Relaxed structures from a DFT study of Co on Zr's site in ZrO2 (P21/c)

They can include metastable forms and reference structures, such as a clean host or a free molecule. Learned potentials proposed many of the starting structures, and made any amorphous part.

A periodic cell (CoO48Zr23, net moment 5 μB), relaxed in HSE06:
72
Lattice="6.0144 -5.2253 -5.2696 6.0144 5.2253 -5.2696 3.4302 0 10.5104" pbc="T T T"
O 8.54 0.901 -7.074
Zr 10.263 -0.245 -6.815
Zr 7.329 -2.861 -6.37
Zr 7.354 2.438 -6.355
O 9.055 -1.749 -6.048
O 10.931 1.279 -5.408
O 11.385 -1.274 -5.149
O 6.236 -1.243 -5.146
O 6.245 4.033 -5.131
O 8.048 -3.575 -4.451
O 8.111 1.791 -4.409
Zr 9.795 -2.418 -4.174
Zr 9.905 2.753 -4.224
Co 6.899 -4.935 -3.657
Zr 6.918 0.223 -3.738
Zr 12.1 0.19 -3.747
O 8.631 -0.9 -3.449
O 5.401 -3.916 -2.782
O 5.364 1.336 -2.766
O 10.515 1.31 -2.784
O 5.826 -1.357 -2.524
O 10.962 -1.372 -2.523
O 5.795 3.855 -2.497
O 12.826 0.882 -1.852
O 7.678 -4.364 -1.833
O 2.54 0.884 -1.832
O 7.676 0.862 -1.829
Zr 4.258 -0.224 -1.549
Zr 9.404 -0.228 -1.543
Zr 14.582 -0.195 -1.526
Zr 6.518 -2.848 -1.142
Zr 6.485 2.391 -1.122
O 8.225 3.486 -0.868
O 3.086 -1.73 -0.791
O 8.229 -1.748 -0.824
O 4.917 1.264 -0.129
O 10.075 1.276 -0.149
O 5.407 -1.268 0.106
O 10.534 -1.258 0.119
O 7.247 -3.506 0.783
O 7.25 1.737 0.786
O 12.393 1.729 0.778
Zr 8.966 -2.388 1.094
Zr 8.978 2.831 1.085
Zr 6.064 0.23 1.507
Zr 11.212 0.231 1.527
O 2.489 -0.864 1.78
O 7.766 -0.889 1.819
O 12.908 -0.895 1.835
O 7.794 4.333 1.809
O 9.666 -3.887 2.469
O 4.457 1.3 2.486
O 9.642 1.353 2.487
O 4.863 -1.358 2.708
O 10.083 -1.344 2.745
O 10.119 3.884 2.742
O 6.81 0.898 3.406
Zr 8.536 -0.212 3.725
Zr 3.392 -0.182 3.775
Zr 5.635 -2.838 4.146
Zr 5.656 2.405 4.166
O 7.315 -1.694 4.445
O 7.355 3.522 4.455
O 9.131 -3.863 5.039
O 4.075 1.28 5.131
O 9.238 1.301 5.121
O 4.518 -1.258 5.375
O 6.414 1.735 6.047
Zr 8.136 -2.425 6.329
Zr 8.153 2.888 6.349
Zr 5.239 0.227 6.778
O 6.93 -0.899 7.081

A periodic cell (CoO48Zr23, charge -3, net moment 2 μB), relaxed in HSE06:
72
Lattice="6.0144 -5.2253 -5.2696 6.0144 5.2253 -5.2696 3.4302 0 10.5104" pbc="T T T"
O 8.514 0.869 -7.077
Zr 10.287 -0.209 -6.824
Zr 7.329 2.429 -6.354
Zr 7.36 -2.875 -6.331
O 9.072 -1.731 -6.097
O 10.952 1.249 -5.393
O 6.227 3.953 -5.184
O 6.252 -1.253 -5.148
O 11.382 -1.274 -5.134
O 8.086 -3.458 -4.477
O 8.096 1.741 -4.459
Zr 9.77 -2.418 -4.186
Zr 9.841 2.854 -4.159
Zr 6.912 0.224 -3.749
Zr 12.06 0.227 -3.743
O 8.644 -0.857 -3.449
O 5.349 1.317 -2.778
O 10.482 1.326 -2.774
O 5.279 -3.883 -2.729
O 5.844 -1.364 -2.542
O 10.956 -1.336 -2.504
O 5.766 3.821 -2.489
O 7.693 -4.354 -1.77
O 2.539 0.864 -1.839
O 7.662 0.872 -1.823
O 12.796 0.871 -1.841
Zr 4.264 -0.248 -1.552
Zr 9.396 -0.212 -1.534
Zr 14.556 -0.194 -1.527
Zr 6.518 -2.899 -1.154
Zr 6.474 2.403 -1.094
O 3.068 -1.753 -0.831
O 8.236 -1.744 -0.833
O 8.16 3.488 -0.774
O 4.908 1.256 -0.14
O 10.032 1.272 -0.118
O 5.388 -1.264 0.072
O 10.542 -1.252 0.115
O 7.244 -3.47 0.817
O 7.236 1.75 0.821
O 12.369 1.746 0.799
Zr 8.983 -2.397 1.082
Zr 8.947 2.849 1.09
Zr 6.041 0.212 1.506
Zr 11.2 0.238 1.527
Co 0.951 0.165 1.635
O 2.709 -0.901 1.812
O 12.917 -0.867 1.789
O 7.826 -0.846 1.782
O 7.773 4.359 1.827
O 9.658 -3.897 2.467
O 4.504 1.365 2.492
O 9.634 1.368 2.506
O 10.106 -1.361 2.745
O 5.14 -1.319 2.674
O 10.11 3.898 2.724
O 6.824 0.896 3.426
Zr 3.406 -0.282 3.662
Zr 8.534 -0.235 3.718
Zr 5.582 -2.803 4.148
Zr 5.627 2.392 4.146
O 7.33 -1.691 4.446
O 7.33 3.514 4.445
O 9.108 -3.87 5.028
O 4.087 1.279 5.134
O 9.205 1.268 5.122
O 4.527 -1.261 5.382
O 6.414 1.739 6.053
Zr 8.146 -2.455 6.337
Zr 8.142 2.882 6.347
Zr 5.221 0.226 6.76
O 6.935 -0.898 7.064

A periodic cell (CoO48Zr23, charge +3, net moment 2 μB), relaxed in DD-RSH-CAM:
72
Lattice="6.0144 -5.2253 -5.2696 6.0144 5.2253 -5.2696 3.4302 0 10.5104" pbc="T T T"
O 8.666 0.978 -7.184
Zr 10.227 -0.355 -6.76
Zr 7.346 -2.793 -6.431
Zr 7.435 2.343 -6.402
O 9.025 -1.708 -5.931
O 11.011 1.276 -5.472
O 6.189 -1.252 -5.164
O 11.397 -1.271 -5.065
O 6.351 3.933 -4.987
O 8.203 1.686 -4.494
O 8.017 -3.378 -4.414
Zr 9.977 2.641 -4.305
Zr 9.944 -2.344 -4.07
O 7.169 4.494 -4.086
Zr 4.624 2.75 -4.031
Co 6.904 -4.373 -3.754
Zr 12.178 0.197 -3.762
Zr 6.961 0.198 -3.745
O 8.665 -0.934 -3.371
O 5.535 -3.874 -2.888
O 5.386 1.198 -2.773
O 10.624 1.301 -2.805
O 5.801 -1.392 -2.525
O 11.025 -1.341 -2.471
O 5.571 3.647 -2.351
O 7.751 -4.351 -2.133
O 7.741 0.91 -1.882
O 12.936 0.986 -1.923
O 2.579 0.957 -1.821
Zr 4.271 -0.23 -1.505
Zr 9.432 -0.209 -1.535
Zr 14.543 -0.185 -1.545
Zr 6.593 -2.792 -1.134
Zr 6.528 2.34 -1.097
O 8.24 -1.704 -0.778
O 8.176 3.58 -0.811
O 3.034 -1.632 -0.634
O 10.113 1.297 -0.174
O 4.936 1.254 -0.088
O 5.467 -1.321 0.092
O 10.544 -1.264 0.131
O 7.38 -3.626 0.636
O 12.466 1.661 0.662
O 7.295 1.677 0.773
Zr 8.983 -2.368 1.104
Zr 8.98 2.816 1.098
Zr 6.067 0.229 1.521
Zr 11.249 0.224 1.488
O 7.704 -0.975 1.885
O 12.846 -0.982 1.901
O 7.796 4.283 1.892
O 9.673 -3.869 2.502
O 9.704 1.331 2.46
O 4.51 1.351 2.537
O 4.575 -1.316 2.632
O 10.083 -1.321 2.745
O 10.099 3.886 2.829
O 6.852 0.941 3.375
Zr 8.543 -0.18 3.714
Zr 3.399 -0.135 3.861
Zr 5.618 -2.835 4.135
Zr 5.705 2.409 4.188
O 7.256 -1.615 4.498
O 7.458 3.534 4.574
O 9.3 1.311 5.103
O 9.331 -3.978 5.164
O 4.119 1.281 5.154
O 4.511 -1.263 5.41
O 6.427 1.65 6.049
Zr 8.04 -2.308 6.293
Zr 5.203 0.206 6.844
O 6.842 -0.978 7.2

A periodic cell (CoO48Zr23, charge +2, net moment 3 μB), relaxed in DD-RSH-CAM:
72
Lattice="6.0144 -5.2253 -5.2696 6.0144 5.2253 -5.2696 3.4302 0 10.5104" pbc="T T T"
O 8.583 0.908 -7.125
Zr 10.25 -0.197 -6.792
Zr 7.361 2.413 -6.366
O 9.07 -1.782 -5.943
O 10.926 1.315 -5.404
O 6.267 -1.269 -5.16
O 11.428 -1.219 -5.14
O 6.162 3.953 -5.148
O 7.134 -3.95 -4.742
O 8.131 1.703 -4.495
Zr 9.777 2.868 -4.172
Zr 10.026 -2.291 -4.141
Zr 6.954 0.205 -3.766
Zr 12.127 0.281 -3.743
O 8.646 -0.979 -3.42
O 5.406 1.338 -2.776
O 10.56 1.356 -2.771
O 5.463 -4.03 -2.742
O 5.773 -1.358 -2.523
O 11.009 -1.311 -2.532
O 5.879 3.87 -2.482
O 7.864 -4.062 -1.945
O 7.738 0.894 -1.887
O 2.576 0.97 -1.896
O 12.938 0.951 -1.895
Zr 9.425 -0.223 -1.551
Zr 4.22 -0.183 -1.546
Zr 6.417 -2.756 -1.092
Zr 6.56 2.348 -1.126
O 3.038 -1.68 -0.766
O 8.185 -1.716 -0.82
O 8.205 3.565 -0.784
O 10.141 1.271 -0.151
O 4.938 1.313 -0.137
O 10.521 -1.274 0.087
O 5.367 -1.243 0.107
O 7.282 -3.53 0.705
O 7.302 1.688 0.733
O 12.507 1.659 0.737
Zr 8.959 -2.388 1.041
Zr 8.996 2.828 1.078
Zr 6.095 0.226 1.499
Zr 11.25 0.227 1.494
O 7.76 -0.932 1.839
Co 0.772 -0.097 1.783
O 12.914 -0.978 1.904
O 2.523 -0.86 1.891
O 7.777 4.289 1.857
O 9.689 -3.857 2.428
O 9.695 1.348 2.468
O 4.524 1.373 2.455
O 4.922 -1.33 2.726
O 10.106 -1.302 2.696
O 10.114 3.884 2.729
O 6.845 0.911 3.366
Zr 3.453 -0.266 3.716
Zr 8.535 -0.198 3.71
Zr 8.545 4.925 3.686
Zr 10.822 -2.735 3.961
Zr 5.642 2.378 4.141
Zr 5.68 -2.847 4.152
O 7.36 -1.69 4.501
O 7.301 3.533 4.471
O 9.318 -3.844 5.057
O 4.076 1.246 5.078
O 9.238 1.267 5.099
O 4.547 -1.292 5.365
O 6.412 1.676 5.98
Zr 8.107 2.815 6.319
Zr 8.124 -2.356 6.363
Zr 5.212 0.219 6.746
O 6.899 -0.918 7.11

A periodic cell (CoO48Zr23, charge +1, net moment 4 μB), relaxed in DD-RSH-CAM:
72
Lattice="6.0144 -5.2253 -5.2696 6.0144 5.2253 -5.2696 3.4302 0 10.5104" pbc="T T T"
O 8.569 0.944 -7.138
Zr 10.221 -0.242 -6.789
Zr 7.351 2.413 -6.377
O 9.033 -1.722 -5.984
O 10.916 1.311 -5.443
O 11.378 -1.253 -5.13
O 6.25 -1.248 -5.145
O 6.205 4.062 -5.067
O 8.116 1.709 -4.492
O 8.033 -3.657 -4.362
Zr 9.78 2.841 -4.174
Zr 9.896 -2.35 -4.146
Zr 6.912 0.229 -3.756
Zr 12.096 0.231 -3.767
O 8.588 -0.981 -3.406
O 5.554 -3.952 -2.837
O 5.373 1.333 -2.774
O 10.517 1.333 -2.81
O 5.77 -1.341 -2.526
O 10.955 -1.338 -2.525
O 5.791 3.854 -2.467
O 7.712 0.92 -1.888
O 12.87 0.955 -1.943
O 2.528 0.93 -1.822
O 7.743 -4.315 -1.687
Zr 4.208 -0.205 -1.552
Zr 9.392 -0.221 -1.549
Zr 14.572 -0.18 -1.526
Zr 6.402 -2.744 -1.117
Zr 6.514 2.369 -1.116
O 3.027 -1.686 -0.753
O 8.154 -1.671 -0.791
O 8.203 3.542 -0.775
O 10.114 1.263 -0.163
O 4.923 1.287 -0.136
O 5.364 -1.274 0.111
O 10.506 -1.28 0.103
O 7.311 -3.608 0.624
O 7.276 1.688 0.748
O 12.458 1.662 0.728
Zr 8.961 -2.388 1.044
Zr 8.952 2.852 1.106
Zr 6.076 0.228 1.501
Zr 11.215 0.232 1.5
O 7.735 -0.954 1.848
Co 0.868 -0.059 1.75
O 2.544 -0.866 1.907
O 12.888 -0.934 1.884
O 7.75 4.3 1.863
O 9.689 -3.873 2.401
O 4.511 1.335 2.479
O 9.667 1.346 2.465
O 4.933 -1.357 2.741
O 10.074 -1.33 2.727
O 10.085 3.895 2.768
O 6.848 0.932 3.362
Zr 8.519 -0.212 3.718
Zr 3.498 -0.277 3.764
Zr 5.662 -2.86 4.147
Zr 10.718 -2.81 4.058
Zr 5.665 2.403 4.15
O 7.298 -1.646 4.498
O 7.329 3.569 4.496
O 9.131 -3.773 4.921
O 4.124 1.253 5.087
O 9.229 1.303 5.097
O 4.523 -1.286 5.394
O 6.427 1.703 6.013
Zr 8.15 -2.437 6.306
Zr 8.115 2.868 6.347
Zr 5.236 0.221 6.765
O 6.893 -0.928 7.118

A periodic cell (CoO48Zr23, net moment 5 μB), relaxed in DD-RSH-CAM:
72
Lattice="6.0144 -5.2253 -5.2696 6.0144 5.2253 -5.2696 3.4302 0 10.5104" pbc="T T T"
O 8.566 0.938 -7.143
Zr 10.24 -0.225 -6.809
Zr 7.349 2.417 -6.366
O 9.038 -1.713 -5.992
O 10.951 1.289 -5.445
O 6.246 -1.256 -5.142
O 11.388 -1.254 -5.125
O 6.212 4.036 -5.078
O 8.062 -3.665 -4.46
O 8.138 1.678 -4.507
Zr 9.906 -2.345 -4.16
Zr 9.815 2.843 -4.181
Zr 6.926 0.218 -3.757
Zr 12.104 0.255 -3.751
O 8.594 -0.997 -3.398
O 5.442 -3.987 -2.848
O 5.384 1.314 -2.779
O 10.518 1.344 -2.804
O 5.794 -1.388 -2.517
O 10.959 -1.328 -2.518
O 5.787 3.839 -2.466
O 7.737 -4.301 -1.858
O 7.716 0.908 -1.889
O 12.848 0.948 -1.899
O 2.539 0.918 -1.814
Zr 4.24 -0.241 -1.544
Zr 9.4 -0.226 -1.539
Zr 14.567 -0.18 -1.512
Zr 6.51 -2.869 -1.159
Zr 6.512 2.362 -1.116
O 3.033 -1.699 -0.764
O 8.182 -1.679 -0.781
O 8.184 3.532 -0.77
O 10.096 1.28 -0.163
O 4.92 1.286 -0.143
O 5.356 -1.257 0.12
O 10.516 -1.259 0.113
O 7.278 -3.527 0.736
O 12.434 1.684 0.732
O 7.269 1.689 0.752
Zr 8.954 -2.376 1.064
Zr 8.951 2.858 1.106
Zr 6.058 0.221 1.507
Zr 11.217 0.244 1.501
Co 0.937 -0.016 1.785
O 2.542 -0.926 1.873
O 7.738 -0.924 1.859
O 12.88 -0.941 1.875
O 7.755 4.317 1.87
O 9.697 -3.872 2.411
O 4.519 1.357 2.47
O 9.665 1.355 2.469
O 4.904 -1.333 2.749
O 10.066 -1.326 2.733
O 10.084 3.901 2.774
O 6.847 0.944 3.372
Zr 3.376 -0.209 3.739
Zr 8.51 -0.209 3.725
Zr 5.635 -2.824 4.146
Zr 10.73 -2.813 4.054
Zr 5.656 2.399 4.156
O 7.291 -1.642 4.498
O 7.325 3.567 4.504
O 9.134 -3.78 4.927
O 4.101 1.28 5.09
O 9.232 1.295 5.103
O 4.496 -1.264 5.405
O 6.427 1.693 6.015
Zr 8.149 -2.45 6.321
Zr 8.122 2.871 6.353
Zr 5.237 0.214 6.768
O 6.904 -0.937 7.122

A periodic cell (CoO48Zr23, charge -3, net moment 2 μB), relaxed in DD-RSH-CAM:
72
Lattice="6.0144 -5.2253 -5.2696 6.0144 5.2253 -5.2696 3.4302 0 10.5104" pbc="T T T"
O 8.51 0.872 -7.113
Zr 10.294 -0.2 -6.839
Zr 7.331 2.419 -6.371
Zr 7.371 -2.881 -6.32
O 9.066 -1.681 -6.076
O 10.973 1.237 -5.373
O 6.163 3.86 -5.286
O 6.238 -1.261 -5.129
O 11.4 -1.274 -5.134
O 8.122 -3.421 -4.516
O 8.109 1.715 -4.497
Zr 9.766 -2.399 -4.207
Zr 9.838 2.834 -4.17
Zr 6.918 0.223 -3.756
Zr 12.068 0.22 -3.74
O 8.636 -0.872 -3.418
O 5.368 1.306 -2.799
O 10.502 1.342 -2.765
O 5.216 -3.81 -2.662
O 5.844 -1.332 -2.517
O 10.939 -1.335 -2.491
O 5.704 3.774 -2.463
O 2.557 0.884 -1.877
O 7.688 0.912 -1.863
O 12.814 0.888 -1.86
O 7.757 -4.253 -1.631
Zr 4.245 -0.252 -1.564
Zr 9.387 -0.219 -1.533
Zr 14.575 -0.208 -1.537
Zr 6.481 -2.852 -1.122
Zr 6.462 2.383 -1.123
O 3.069 -1.748 -0.822
O 8.195 -1.678 -0.774
O 8.182 3.494 -0.802
O 4.935 1.253 -0.163
O 10.078 1.28 -0.151
O 5.377 -1.267 0.106
O 10.515 -1.256 0.133
O 7.256 1.706 0.774
O 12.394 1.718 0.767
O 7.223 -3.456 0.858
Zr 8.966 -2.398 1.094
Zr 8.959 2.846 1.072
Zr 6.059 0.213 1.518
Zr 11.215 0.232 1.523
O 7.786 -0.88 1.832
O 12.904 -0.887 1.801
Co 1.027 0.184 1.817
O 7.764 4.323 1.831
O 2.76 -0.96 1.855
O 9.687 -3.916 2.423
O 4.516 1.341 2.47
O 9.641 1.359 2.471
O 5.058 -1.354 2.75
O 10.113 3.886 2.692
O 10.071 -1.361 2.755
O 6.844 0.925 3.387
Zr 3.321 -0.225 3.662
Zr 8.533 -0.243 3.728
Zr 5.645 -2.825 4.143
Zr 5.636 2.391 4.144
O 7.314 -1.677 4.468
O 7.267 3.572 4.47
O 9.076 -3.822 4.938
O 9.225 1.24 5.097
O 4.115 1.289 5.114
O 4.491 -1.266 5.359
O 6.438 1.702 6.009
Zr 8.14 2.888 6.324
Zr 8.169 -2.475 6.351
Zr 5.232 0.218 6.738
O 6.929 -0.927 7.078
